Relaxed structures: Sr2SnO4

In Sr2SnO4, one Sn atom in 4 was replaced by Ge, In or Sb. All runs used one cell of 28 atoms, in which the atoms and the lattice relaxed.

Sr2SnO4 (Pbam), relaxed in HSE06:
{"group": "Pbam", "cell": {"a": 6.068, "b": 10.112, "c": 3.363}, "sites": [["O", "4g", 0.2132, 0.0491, 0], ["O", "4h", 0.1285, 0.816, 0.5], ["Sn", "2b", 0, 0, 0.5], ["Sr", "4g", 0.0705, 0.3197, 0]]}

Ge substituting for Sn in Sr2SnO4 (Pbam), 1 in 4, relaxed in r2SCAN:
{"group": "C2", "cell": {"a": 12.228, "b": 6.933, "c": 9.856, "beta": 91.46}, "sites": [["Ge", "2a", 0, 0.1656, 0], ["O", "4c", 0.0533, 0.2529, 0.1568], ["O", "4c", 0.0638, 0.7507, 0.1911], ["O", "4c", 0.1029, 0.9961, 0.9488], ["O", "4c", 0.1256, 0.5519, 0.9436], ["O", "4c", 0.1433, 0.005, 0.4458], ["O", "4c", 0.1435, 0.4942, 0.4473], ["O", "4c", 0.1862, 0.7518, 0.682], ["O", "4c", 0.1869, 0.2469, 0.6894], ["Sn", "2a", 0, 0.7231, 0], ["Sn", "4c", 0.2499, 0.2491, 0.5027], ["Sr", "4c", 0.0395, 0.9976, 0.6812], ["Sr", "4c", 0.0398, 0.4992, 0.6887], ["Sr", "4c", 0.2103, 0.497, 0.1727], ["Sr", "4c", 0.2104, 0.0005, 0.1832]]}

Ge substituting for Sn in Sr2SnO4 (Pbam), 1 in 4, relaxed in PBEsol:
{"group": "C2", "cell": {"a": 12.173, "b": 6.908, "c": 9.8, "beta": 91.42}, "sites": [["Ge", "2a", 0, 0.1692, 0], ["O", "4c", 0.0541, 0.2529, 0.1597], ["O", "4c", 0.0642, 0.7508, 0.1926], ["O", "4c", 0.1039, 0.997, 0.9485], ["O", "4c", 0.1253, 0.5471, 0.9435], ["O", "4c", 0.1423, 0.0048, 0.4457], ["O", "4c", 0.1425, 0.4948, 0.4472], ["O", "4c", 0.1859, 0.7519, 0.6843], ["O", "4c", 0.1865, 0.2471, 0.6912], ["Sn", "2a", 0, 0.723, 0], ["Sn", "4c", 0.2498, 0.7494, 0.4973], ["Sr", "4c", 0.0397, 0.9978, 0.6814], ["Sr", "4c", 0.0401, 0.4992, 0.6884], ["Sr", "4c", 0.21, 0.4977, 0.173], ["Sr", "4c", 0.2103, 0.0007, 0.1829]]}

Ge substituting for Sn in Sr2SnO4 (Pbam), 1 in 4, relaxed in HSE06:
{"group": "C2", "cell": {"a": 12.2, "b": 6.932, "c": 9.854, "beta": 91.48}, "sites": [["Ge", "2a", 0, 0.164, 0], ["O", "4c", 0.0532, 0.2526, 0.156], ["O", "4c", 0.0634, 0.7509, 0.1906], ["O", "4c", 0.103, 0.9956, 0.9493], ["O", "4c", 0.1259, 0.5528, 0.9442], ["O", "4c", 0.1434, 0.005, 0.4463], ["O", "4c", 0.1438, 0.4944, 0.448], ["O", "4c", 0.1865, 0.752, 0.6815], ["O", "4c", 0.1869, 0.247, 0.6887], ["Sn", "2a", 0, 0.7222, 0], ["Sn", "4c", 0.2495, 0.2491, 0.5024], ["Sr", "4c", 0.0398, 0.9971, 0.6812], ["Sr", "4c", 0.04, 0.4996, 0.689], ["Sr", "4c", 0.21, 0.4977, 0.1727], ["Sr", "4c", 0.2105, 0.0005, 0.1834]]}

In substituting for Sn in Sr2SnO4 (Pbam), 1 in 4, spin-polarized, relaxed in r2SCAN:
{"group": "C2/m", "cell": {"a": 12.22, "b": 6.801, "c": 10.06, "beta": 90.23}, "sites": [["In", "2b", 0, 0.5, 0], ["O", "4i", 0.0644, 0, 0.1869], ["O", "4i", 0.0665, 0.5, 0.1904], ["O", "4i", 0.1853, 0.5, 0.6853], ["O", "4i", 0.186, 0, 0.6838], ["O", "8j", 0.1089, 0.2379, 0.9491], ["O", "8j", 0.1438, 0.2502, 0.4497], ["Sn", "2a", 0, 0, 0], ["Sn", "4i", 0.2495, 0.5, 0.5004], ["Sr", "8j", 0.0363, 0.2489, 0.6806], ["Sr", "8j", 0.2136, 0.2495, 0.1805]]}

In substituting for Sn in Sr2SnO4 (Pbam), 1 in 4, spin-polarized, relaxed in PBEsol:
{"group": "C2/m", "cell": {"a": 12.149, "b": 6.799, "c": 9.996, "beta": 90.17}, "sites": [["In", "2b", 0, 0.5, 0], ["O", "4i", 0.0652, 0, 0.1889], ["O", "4i", 0.0672, 0.5, 0.1921], ["O", "4i", 0.185, 0.5, 0.6873], ["O", "4i", 0.1853, 0, 0.6855], ["O", "8j", 0.1097, 0.2376, 0.9488], ["O", "8j", 0.1428, 0.2502, 0.4498], ["Sn", "2a", 0, 0, 0], ["Sn", "4i", 0.2497, 0.5, 0.5006], ["Sr", "8j", 0.0363, 0.2494, 0.6811], ["Sr", "8j", 0.2133, 0.2499, 0.1801]]}

In substituting for Sn in Sr2SnO4 (Pbam), 1 in 4, spin-polarized, relaxed in HSE06:
{"group": "C2/m", "cell": {"a": 12.178, "b": 6.787, "c": 10.084, "beta": 90.14}, "sites": [["In", "2b", 0, 0.5, 0], ["O", "4i", 0.0637, 0, 0.1862], ["O", "4i", 0.0659, 0.5, 0.1895], ["O", "4i", 0.1855, 0.5, 0.6845], ["O", "4i", 0.1863, 0, 0.6832], ["O", "8j", 0.1093, 0.2366, 0.9503], ["O", "8j", 0.1438, 0.2499, 0.4507], ["Sn", "2a", 0, 0, 0], ["Sn", "4i", 0.2496, 0.5, 0.5003], ["Sr", "8j", 0.0363, 0.2489, 0.6802], ["Sr", "8j", 0.2132, 0.2496, 0.1815]]}

Sb substituting for Sn in Sr2SnO4 (Pbam), 1 in 4, relaxed in r2SCAN:
{"group": "C2/m", "cell": {"a": 12.202, "b": 6.797, "c": 10.105, "beta": 90.1}, "sites": [["O", "4i", 0.0641, 0.5, 0.8143], ["O", "4i", 0.065, 0, 0.8125], ["O", "4i", 0.1848, 0, 0.3154], ["O", "4i", 0.1855, 0.5, 0.3154], ["O", "8j", 0.1061, 0.2499, 0.049], ["O", "8j", 0.1438, 0.2507, 0.55], ["Sb", "2a", 0, 0, 0], ["Sn", "2b", 0, 0.5, 0], ["Sn", "4i", 0.2496, 0, 0.5001], ["Sr", "8j", 0.0356, 0.251, 0.3213], ["Sr", "8j", 0.2142, 0.2508, 0.8181]]}

Sb substituting for Sn in Sr2SnO4 (Pbam), 1 in 4, relaxed in PBEsol:
{"group": "C2/m", "cell": {"a": 12.144, "b": 6.79, "c": 10.041, "beta": 90.11}, "sites": [["O", "4i", 0.0644, 0.5, 0.8124], ["O", "4i", 0.0653, 0, 0.8106], ["O", "4i", 0.1844, 0, 0.3134], ["O", "4i", 0.185, 0.5, 0.3133], ["O", "8j", 0.1072, 0.2493, 0.0492], ["O", "8j", 0.1427, 0.2507, 0.5503], ["Sb", "2a", 0, 0, 0], ["Sn", "2b", 0, 0.5, 0], ["Sn", "4i", 0.2496, 0, 0.5002], ["Sr", "8j", 0.0361, 0.2509, 0.3213], ["Sr", "8j", 0.2138, 0.2508, 0.818]]}

Sb substituting for Sn in Sr2SnO4 (Pbam), 1 in 4, relaxed in HSE06:
{"group": "C2/m", "cell": {"a": 12.166, "b": 6.775, "c": 10.121, "beta": 90.13}, "sites": [["O", "4i", 0.0638, 0.5, 0.8149], ["O", "4i", 0.065, 0, 0.8129], ["O", "4i", 0.1851, 0, 0.3161], ["O", "4i", 0.1856, 0.5, 0.3162], ["O", "8j", 0.106, 0.25, 0.0481], ["O", "8j", 0.1438, 0.2506, 0.5491], ["Sb", "2a", 0, 0, 0], ["Sn", "2b", 0, 0.5, 0], ["Sn", "4i", 0.2497, 0, 0.5001], ["Sr", "8j", 0.0356, 0.2509, 0.3213], ["Sr", "8j", 0.2142, 0.2507, 0.818]]}
